Relaxed structures: FeCoNi

Films of FeCoNi with (100) faces were cut to different thicknesses. Each has the bulk's composition, and bare surfaces. Indices refer to the conventional cell of the ordered crystal (Imm2). The in-plane lattice was held at the bulk's, and all atoms relaxed.

The (100) surface of FeCoNi (Imm2), 3.6 Å film, spin-polarized, relaxed in LDA (Quantum ESPRESSO):
9
Lattice="3.4816 0 0 0 7.3491 0 0 0 15.3954" pbc="T T F"
Ni 1.741 1.212 6.559
Fe 1.741 3.648 6.572
Co 1.741 6.164 6.605
Co 0 2.457 7.698
Ni 0 4.9 7.698
Fe 0 7.343 7.698
Ni 1.741 1.212 8.836
Fe 1.741 3.648 8.823
Co 1.741 6.164 8.791

The (100) surface of FeCoNi (Imm2), 4.8 Å film, spin-polarized, relaxed in LDA (Quantum ESPRESSO):
12
Lattice="3.4816 0 0 0 7.3491 0 0 0 16.5931" pbc="T T F"
Ni 1.741 1.223 6.558
Fe 1.741 3.637 6.571
Co 1.741 6.179 6.659
Co 0 2.44 7.625
Ni 0 4.897 7.638
Fe 0 7.347 7.647
Fe 1.741 3.673 8.947
Ni 1.741 1.222 8.955
Co 1.741 6.114 8.968
Co 0 2.504 9.934
Ni 0 4.897 10.035
Fe 0 7.311 10.022

The (100) surface of FeCoNi (Imm2), 6.0 Å film, spin-polarized, relaxed in LDA (Quantum ESPRESSO):
15
Lattice="3.4816 0 0 0 7.3491 0 0 0 17.7909" pbc="T T F"
Ni 1.741 1.218 6.572
Fe 1.741 3.626 6.557
Co 1.741 6.181 6.609
Ni 0 4.9 7.637
Fe 0 7.335 7.642
Co 0 2.461 7.654
Ni 1.741 1.233 8.895
Fe 1.741 3.691 8.895
Co 1.741 6.104 8.895
Co 0 2.461 10.137
Fe 0 7.335 10.149
Ni 0 4.9 10.154
Ni 1.741 1.218 11.219
Fe 1.741 3.626 11.234
Co 1.741 6.181 11.182
